Relaxed structures: PbTiO3

A uniaxial stress strained PbTiO3 along [110]. Positive strain is tensile. The atoms and the rest of the lattice relaxed, so that the only stress is the imposed one.

PbTiO3 (P4mm), -0.75% uniaxial strain along [110], relaxed in r2SCAN (VASP) (doubtful: two programs disagree under PBEsol):
{"group": "Cmm2", "cell": {"a": 5.43, "b": 5.454, "c": 4.436}, "sites": [["O", "2b", 0, 0.5, 0.1287], ["O", "4c", 0.25, 0.25, 0.6237], ["Pb", "2a", 0, 0, 0.9803], ["Ti", "2b", 0, 0.5, 0.5249]]}

PbTiO3 (P4mm), -0.75% uniaxial strain along [110], relaxed in PBEsol (Quantum ESPRESSO) (doubtful: two programs disagree under PBEsol):
{"group": "Cmm2", "cell": {"a": 5.422, "b": 5.449, "c": 4.324}, "sites": [["O", "2b", 0, 0.5, 0.1217], ["O", "4c", 0.25, 0.25, 0.622], ["Pb", "2a", 0, 0, 0.9871], ["Ti", "2b", 0, 0.5, 0.5285]]}

PbTiO3 (P4mm), -0.75% uniaxial strain along [110], relaxed in WC (SIESTA) (doubtful: it relaxed to a cell whose proportions differ from the given one's by over 8%):
{"group": "Cmm2", "cell": {"a": 5.474, "b": 5.52, "c": 4.085}, "sites": [["O", "2b", 0, 0.5, 0.1006], ["O", "4c", 0.25, 0.25, 0.6081], ["Pb", "2a", 0, 0, 0.0216], ["Ti", "2b", 0, 0.5, 0.5429]]}

PbTiO3 (P4mm), +0.75% uniaxial strain along [110], relaxed in r2SCAN (VASP) (doubtful: two programs disagree under PBEsol):
{"group": "Cmm2", "cell": {"a": 5.484, "b": 5.512, "c": 4.285}, "sites": [["O", "2b", 0, 0.5, 0.8803], ["O", "4c", 0.25, 0.25, 0.3796], ["Pb", "2a", 0, 0, 0.0111], ["Ti", "2b", 0, 0.5, 0.4682]]}

PbTiO3 (P4mm), +0.75% uniaxial strain along [110], relaxed in PBEsol (Quantum ESPRESSO) (doubtful: two programs disagree under PBEsol):
{"group": "Cmm2", "cell": {"a": 5.473, "b": 5.504, "c": 4.189}, "sites": [["O", "2b", 0, 0.5, 0.8867], ["O", "4c", 0.25, 0.25, 0.3816], ["Pb", "2a", 0, 0, 0.0044], ["Ti", "2b", 0, 0.5, 0.4644]]}

PbTiO3 (P4mm), +0.75% uniaxial strain along [110], relaxed in WC (SIESTA):
{"group": "Cmm2", "cell": {"a": 5.516, "b": 5.556, "c": 4.029}, "sites": [["O", "2b", 0, 0.5, 0.9031], ["O", "4c", 0.25, 0.25, 0.3946], ["Pb", "2a", 0, 0, 0.9737], ["Ti", "2b", 0, 0.5, 0.4528]]}

PbTiO3 (P4mm), +1.5% uniaxial strain along [110], relaxed in r2SCAN (VASP) (doubtful: two programs disagree under PBEsol):
{"group": "Cmm2", "cell": {"a": 5.497, "b": 5.553, "c": 4.219}, "sites": [["O", "2b", 0, 0.5, 0.8844], ["O", "4c", 0.25, 0.25, 0.3814], ["Pb", "2a", 0, 0, 0.0071], ["Ti", "2b", 0, 0.5, 0.4646]]}

PbTiO3 (P4mm), +1.5% uniaxial strain along [110], relaxed in WC (SIESTA):
{"group": "Cmm2", "cell": {"a": 5.511, "b": 5.598, "c": 4.011}, "sites": [["O", "2b", 0, 0.5, 0.904], ["O", "4c", 0.25, 0.25, 0.3951], ["Pb", "2a", 0, 0, 0.973], ["Ti", "2b", 0, 0.5, 0.4516]]}

PbTiO3 (P4mm), +1.5% uniaxial strain along [110], other dimensions held, relaxed in r2SCAN (VASP) (doubtful: two programs disagree under PBEsol):
{"group": "Cmm2", "cell": {"a": 5.471, "b": 5.553, "c": 4.355}, "sites": [["O", "2b", 0, 0.5, 0.874], ["O", "4c", 0.25, 0.25, 0.3777], ["Pb", "2a", 0, 0, 0.0188], ["Ti", "2b", 0, 0.5, 0.4706]]}

PbTiO3 (P4mm), +1.5% uniaxial strain along [110], other dimensions held, relaxed in PBEsol (Quantum ESPRESSO) (doubtful: two programs disagree under PBEsol):
{"group": "Cmm2", "cell": {"a": 5.463, "b": 5.545, "c": 4.249}, "sites": [["O", "2b", 0, 0.5, 0.8809], ["O", "4c", 0.25, 0.25, 0.3795], ["Pb", "2a", 0, 0, 0.0122], ["Ti", "2b", 0, 0.5, 0.4668]]}

PbTiO3 (P4mm), +1.5% uniaxial strain along [110], other dimensions held, relaxed in WC (SIESTA) (doubtful: it relaxed to a cell whose proportions differ from the given one's by over 8%):
{"group": "Cmm2", "cell": {"a": 5.515, "b": 5.598, "c": 4.065}, "sites": [["O", "2b", 0, 0.5, 0.8987], ["O", "4c", 0.25, 0.25, 0.3917], ["Pb", "2a", 0, 0, 0.9814], ["Ti", "2b", 0, 0.5, 0.4553]]}
